Relaxed structures: In2Ga4P3Sb3

In In2Ga4P3Sb3, one In atom in 4 was replaced by Cd or Sn. All runs used one cell of 24 atoms, in which the atoms and the lattice relaxed.

Cd substituting for In in In2Ga4P3Sb3 (Pmm2), 1 in 4, relaxed in r2SCAN:
24
Lattice="-4.062 0.004 -5.9412 4.062 0.004 -5.9412 0 -12.8314 0.0088" pbc="T T T"
Cd 0 -8.913 -11.602
In 0 -3.951 -11.649
Sb 0 -6.425 -10.411
P 0 -11.063 -10.335
P 0 -1.786 -10.342
Ga -2.002 -6.405 -8.785
Ga 2.002 -6.405 -8.785
Sb -2.093 -8.764 -7.623
Sb 2.093 -8.764 -7.623
Sb -2.051 -4.043 -7.608
Sb 2.051 -4.043 -7.608
P -2.041 -12.82 -7.39
P 2.041 -12.82 -7.39
Ga 0 -12.82 -6.018
In 0 -8.875 -5.781
In 0 -3.946 -5.757
P 0 -11.033 -4.414
Sb 0 -6.408 -4.426
P 0 -1.78 -4.415
Ga -2.048 -11.032 -3.075
Ga 2.048 -11.032 -3.075
Ga -2.03 -1.784 -3.063
Ga 2.03 -1.784 -3.063
Ga 0 -0.002 -0.058

Cd substituting for In in In2Ga4P3Sb3 (Pmm2), 1 in 4, relaxed in PBEsol:
24
Lattice="-4.0345 0.0049 -5.9176 4.0345 0.0049 -5.9176 0 -12.7845 0.0106" pbc="T T T"
In 0 -3.935 -11.588
Cd 0 -8.89 -11.537
Sb 0 -6.411 -10.375
P 0 -11.025 -10.291
P 0 -1.772 -10.3
Ga -1.988 -6.383 -8.739
Ga 1.988 -6.383 -8.739
Sb -2.1 -8.735 -7.589
Sb 2.1 -8.735 -7.589
Sb -2.042 -4.022 -7.583
Sb 2.042 -4.022 -7.583
P -2.028 -12.769 -7.357
P 2.028 -12.769 -7.357
Ga 0 -12.769 -6.001
In 0 -8.845 -5.765
In 0 -3.928 -5.728
P 0 -10.993 -4.399
Sb 0 -6.387 -4.415
P 0 -1.766 -4.402
Ga -2.03 -10.994 -3.063
Ga 2.03 -10.994 -3.063
Ga -2.014 -1.769 -3.054
Ga 2.014 -1.769 -3.054
Ga 0 -0.003 -0.065

Sn substituting for In in In2Ga4P3Sb3 (Pmm2), 1 in 4, relaxed in r2SCAN:
24
Lattice="-4.179 -0.0047 -5.7918 4.179 -0.0047 -5.7918 0 -12.9722 -0.0103" pbc="T T T"
Sn 0 -8.988 -11.389
In 0 -3.938 -11.415
P 0 -11.22 -10.087
Sb 0 -6.44 -10.096
P 0 -1.776 -10.075
Ga -2.116 -6.481 -8.564
Ga 2.116 -6.481 -8.564
Sb -2.076 -8.897 -7.425
Sb 2.076 -8.897 -7.425
Sb -2.093 -4.096 -7.419
Sb 2.093 -4.096 -7.419
P -2.089 -0.018 -7.206
P 2.089 -0.018 -7.206
Ga 0 -0.017 -5.877
In 0 -8.992 -5.596
In 0 -3.979 -5.64
P 0 -11.187 -4.307
Sb 0 -6.483 -4.34
P 0 -1.809 -4.297
Ga -2.068 -11.196 -3.01
Ga 2.068 -11.196 -3.01
Ga -2.087 -1.815 -3.007
Ga 2.087 -1.815 -3.007
Ga 0 -0.015 -0.102

Sn substituting for In in In2Ga4P3Sb3 (Pmm2), 1 in 4, relaxed in PBEsol:
24
Lattice="-4.1702 -0.0043 -5.7547 4.1702 -0.0043 -5.7547 0 -12.9005 -0.0092" pbc="T T T"
Sn 0 -8.939 -11.323
In 0 -3.916 -11.34
P 0 -11.155 -10.017
Sb 0 -6.411 -10.019
P 0 -1.76 -10.007
Ga -2.119 -6.449 -8.497
Ga 2.119 -6.449 -8.497
Sb -2.062 -8.855 -7.38
Sb 2.062 -8.855 -7.38
Sb -2.088 -4.067 -7.375
Sb 2.088 -4.067 -7.375
P -2.083 -0.016 -7.151
P 2.083 -0.016 -7.151
Ga 0 -0.017 -5.853
In 0 -3.944 -5.601
In 0 -8.949 -5.546
P 0 -11.134 -4.273
Sb 0 -6.442 -4.319
P 0 -1.789 -4.264
Ga -2.064 -11.144 -2.998
Ga 2.064 -11.144 -2.998
Ga -2.082 -1.794 -2.995
Ga 2.082 -1.794 -2.995
Ga 0 -0.011 -0.117
